Relaxed structures: Sn4S5

Films of Sn4S5 with (001) faces were cut to different thicknesses. Each has the bulk's composition, and bare surfaces. The in-plane lattice was held at the bulk's, and all atoms relaxed.

The (001) surface of Sn4S5 (I4/m), 5.5 Å film, relaxed in PBEsol:
18
Lattice="8.7932 0 0 0 8.7932 0 0 0 15.7711" pbc="T T F"
S 4.397 4.397 6.277
S 6.104 0.833 6.574
Sn 3.583 1.796 6.638
S 0.833 2.689 6.574
Sn 6.997 3.583 6.638
Sn 1.796 5.21 6.638
S 7.96 6.104 6.574
Sn 5.21 6.997 6.638
S 2.689 7.96 6.574
Sn 6.192 0.813 9.133
Sn 0.813 2.601 9.133
Sn 7.98 6.192 9.133
Sn 2.601 7.98 9.133
S 3.563 1.708 9.197
S 7.085 3.563 9.197
S 1.708 5.23 9.197
S 5.23 7.085 9.197
S 0 0 9.494

The (001) surface of Sn4S5 (I4/m), 5.5 Å film, relaxed in r2SCAN:
18
Lattice="8.8863 0 0 0 8.8863 0 0 0 15.7711" pbc="T T F"
S 4.443 4.443 6.273
S 6.16 0.84 6.601
Sn 3.647 1.807 6.615
S 0.84 2.726 6.601
Sn 7.079 3.647 6.615
Sn 1.807 5.239 6.615
S 8.046 6.16 6.601
Sn 5.239 7.079 6.615
S 2.726 8.046 6.601
Sn 6.25 0.796 9.156
S 3.603 1.717 9.17
Sn 0.796 2.636 9.156
S 7.169 3.603 9.17
S 1.717 5.283 9.17
Sn 8.09 6.25 9.156
S 5.283 7.169 9.17
Sn 2.636 8.09 9.156
S 0 0 9.498

The (001) surface of Sn4S5 (I4/m), 8.3 Å film, relaxed in PBEsol:
27
Lattice="8.7932 0 0 0 8.7932 0 0 0 18.5422" pbc="T T F"
S 4.397 4.397 6.277
S 6.037 0.864 6.566
Sn 3.578 1.767 6.574
S 0.864 2.756 6.566
Sn 7.026 3.578 6.574
Sn 1.767 5.216 6.574
S 7.929 6.037 6.566
Sn 5.216 7.026 6.574
S 2.756 7.929 6.566
S 0 0 9.271
Sn 6.24 0.878 9.271
S 3.546 1.669 9.271
Sn 0.878 2.554 9.271
S 7.125 3.546 9.271
S 1.669 5.247 9.271
Sn 7.915 6.24 9.271
S 5.247 7.125 9.271
Sn 2.554 7.915 9.271
S 6.037 0.864 11.976
Sn 3.578 1.767 11.968
S 0.864 2.756 11.976
Sn 7.026 3.578 11.968
Sn 1.767 5.216 11.968
S 7.929 6.037 11.976
Sn 5.216 7.026 11.968
S 2.756 7.929 11.976
S 4.397 4.397 12.265

The (001) surface of Sn4S5 (I4/m), 8.3 Å film, relaxed in r2SCAN:
27
Lattice="8.8863 0 0 0 8.8863 0 0 0 18.5422" pbc="T T F"
S 4.443 4.443 6.347
Sn 3.643 1.777 6.549
Sn 7.109 3.643 6.549
Sn 1.777 5.243 6.549
Sn 5.243 7.109 6.549
S 6.088 0.861 6.575
S 0.861 2.798 6.575
S 8.025 6.088 6.575
S 2.798 8.025 6.575
S 0 0 9.271
Sn 6.308 0.869 9.271
S 3.583 1.659 9.271
Sn 0.869 2.579 9.271
S 7.228 3.583 9.271
S 1.659 5.303 9.271
Sn 8.017 6.308 9.271
S 5.303 7.228 9.271
Sn 2.579 8.017 9.271
S 6.088 0.861 11.967
Sn 3.643 1.777 11.993
S 0.861 2.798 11.967
Sn 7.109 3.643 11.993
Sn 1.777 5.243 11.993
S 8.025 6.088 11.967
Sn 5.243 7.109 11.993
S 2.798 8.025 11.967
S 4.443 4.443 12.195

The (001) surface of Sn4S5 (I4/m), 11.1 Å film, relaxed in PBEsol:
36
Lattice="8.7932 0 0 0 8.7932 0 0 0 21.3132" pbc="T T F"
S 4.397 4.397 6.244
S 6.062 0.846 6.524
S 0.846 2.731 6.524
S 7.948 6.062 6.524
S 2.731 7.948 6.524
Sn 3.578 1.784 6.586
Sn 7.009 3.578 6.586
Sn 1.784 5.215 6.586
Sn 5.215 7.009 6.586
Sn 6.219 0.836 9.145
Sn 0.836 2.574 9.145
Sn 7.957 6.219 9.145
Sn 2.574 7.957 9.145
S 0 0 9.225
S 3.54 1.702 9.201
S 7.091 3.54 9.201
S 1.702 5.254 9.201
S 5.254 7.091 9.201
S 6.099 0.857 12.113
S 0.857 2.694 12.113
S 4.397 4.397 12.088
S 7.936 6.099 12.113
S 2.694 7.936 12.113
Sn 3.561 1.823 12.169
Sn 6.971 3.561 12.169
Sn 1.823 5.233 12.169
Sn 5.233 6.971 12.169
Sn 6.181 0.818 14.727
Sn 0.818 2.612 14.727
Sn 7.975 6.181 14.727
Sn 2.612 7.975 14.727
S 3.551 1.666 14.79
S 7.128 3.551 14.79
S 1.666 5.242 14.79
S 5.242 7.128 14.79
S 0 0 15.07

The (001) surface of Sn4S5 (I4/m), 11.1 Å film, relaxed in r2SCAN:
36
Lattice="8.8863 0 0 0 8.8863 0 0 0 21.3132" pbc="T T F"
S 4.443 4.443 6.23
S 6.127 0.849 6.498
Sn 3.644 1.798 6.519
S 0.849 2.759 6.498
Sn 7.088 3.644 6.519
Sn 1.798 5.242 6.519
S 8.037 6.127 6.498
Sn 5.242 7.088 6.519
S 2.759 8.037 6.498
Sn 6.285 0.829 9.092
S 3.578 1.693 9.133
Sn 0.829 2.601 9.092
S 7.193 3.578 9.133
S 1.693 5.308 9.133
Sn 8.057 6.285 9.092
S 5.308 7.193 9.133
Sn 2.601 8.057 9.092
S 0 0 9.233
S 4.443 4.443 12.08
S 6.136 0.865 12.18
Sn 3.614 1.842 12.221
S 0.865 2.75 12.18
Sn 7.045 3.614 12.221
Sn 1.842 5.273 12.221
S 8.021 6.136 12.18
Sn 5.273 7.045 12.221
S 2.75 8.021 12.18
Sn 6.241 0.799 14.794
S 3.594 1.684 14.815
Sn 0.799 2.645 14.794
S 7.202 3.594 14.815
S 1.684 5.293 14.815
Sn 8.087 6.241 14.794
S 5.293 7.202 14.815
Sn 2.645 8.087 14.794
S 0 0 15.083
